Relaxed structures: InNbO4

A uniaxial stress strained InNbO4 along [010]. Positive strain is tensile. The atoms and the rest of the lattice relaxed, so that the only stress is the imposed one.

InNbO4 (P2/c), relaxed in LAK (VASP):
{"group": "P2/c", "cell": {"a": 4.916, "b": 5.877, "c": 5.228, "beta": 90.84}, "sites": [["In", "2e", 0, 0.1818, 0.75], ["Nb", "2f", 0.5, 0.3188, 0.25], ["O", "4g", 0.2389, 0.1168, 0.0968], ["O", "4g", 0.2843, 0.3969, 0.5623]]}

InNbO4 (P2/c), +0.5% uniaxial strain along [010], relaxed in r2SCAN (VASP):
{"group": "P2/c", "cell": {"a": 4.851, "b": 5.833, "c": 5.154, "beta": 90.98}, "sites": [["In", "2e", 0, 0.1807, 0.75], ["Nb", "2f", 0.5, 0.3224, 0.25], ["O", "4g", 0.2408, 0.1195, 0.0991], ["O", "4g", 0.2851, 0.3976, 0.5618]]}

InNbO4 (P2/c), +0.5% uniaxial strain along [010], relaxed in PBEsol (VASP):
{"group": "P2/c", "cell": {"a": 4.838, "b": 5.826, "c": 5.142, "beta": 90.96}, "sites": [["In", "2e", 0, 0.1798, 0.75], ["Nb", "2f", 0.5, 0.3243, 0.25], ["O", "4g", 0.2407, 0.12, 0.0998], ["O", "4g", 0.2856, 0.3982, 0.5628]]}

InNbO4 (P2/c), +1% uniaxial strain along [010], relaxed in r2SCAN (VASP):
{"group": "P2/c", "cell": {"a": 4.839, "b": 5.862, "c": 5.15, "beta": 90.94}, "sites": [["In", "2e", 0, 0.18, 0.75], ["Nb", "2f", 0.5, 0.323, 0.25], ["O", "4g", 0.2409, 0.1201, 0.0993], ["O", "4g", 0.2849, 0.3976, 0.5622]]}

InNbO4 (P2/c), +1% uniaxial strain along [010], relaxed in PBEsol (VASP):
{"group": "P2/c", "cell": {"a": 4.826, "b": 5.855, "c": 5.138, "beta": 90.92}, "sites": [["In", "2e", 0, 0.1791, 0.75], ["Nb", "2f", 0.5, 0.3249, 0.25], ["O", "4g", 0.2409, 0.1206, 0.1], ["O", "4g", 0.2853, 0.3983, 0.5632]]}

InNbO4 (P2/c), +1.5% uniaxial strain along [010], relaxed in r2SCAN (VASP):
{"group": "P2/c", "cell": {"a": 4.827, "b": 5.891, "c": 5.146, "beta": 90.9}, "sites": [["In", "2e", 0, 0.1794, 0.75], ["Nb", "2f", 0.5, 0.3236, 0.25], ["O", "4g", 0.2411, 0.1207, 0.0995], ["O", "4g", 0.2846, 0.3976, 0.5626]]}

InNbO4 (P2/c), +1.5% uniaxial strain along [010], relaxed in PBEsol (VASP):
{"group": "P2/c", "cell": {"a": 4.814, "b": 5.884, "c": 5.134, "beta": 90.88}, "sites": [["In", "2e", 0, 0.1785, 0.75], ["Nb", "2f", 0.5, 0.3254, 0.25], ["O", "4g", 0.2411, 0.1212, 0.1002], ["O", "4g", 0.285, 0.3984, 0.5636]]}

InNbO4 (P2/c), +1.5% uniaxial strain along [010], relaxed in LAK (VASP):
{"group": "P2/c", "cell": {"a": 4.881, "b": 5.964, "c": 5.216, "beta": 90.8}, "sites": [["In", "2e", 0, 0.1808, 0.75], ["Nb", "2f", 0.5, 0.3203, 0.25], ["O", "4g", 0.2393, 0.1184, 0.0976], ["O", "4g", 0.2836, 0.397, 0.5633]]}

InNbO4 (P2/c), +1.5% uniaxial strain along [010], other dimensions held, relaxed in r2SCAN (VASP):
{"group": "P2/c", "cell": {"a": 4.862, "b": 5.891, "c": 5.158, "beta": 91.03}, "sites": [["In", "2e", 0, 0.1799, 0.75], ["Nb", "2f", 0.5, 0.3234, 0.25], ["O", "4g", 0.2407, 0.1215, 0.0998], ["O", "4g", 0.286, 0.3968, 0.5625]]}

InNbO4 (P2/c), +1.5% uniaxial strain along [010], other dimensions held, relaxed in PBEsol (VASP):
{"group": "P2/c", "cell": {"a": 4.851, "b": 5.884, "c": 5.145, "beta": 91.01}, "sites": [["In", "2e", 0, 0.1789, 0.75], ["Nb", "2f", 0.5, 0.3254, 0.25], ["O", "4g", 0.2406, 0.1221, 0.1005], ["O", "4g", 0.2865, 0.3974, 0.5636]]}
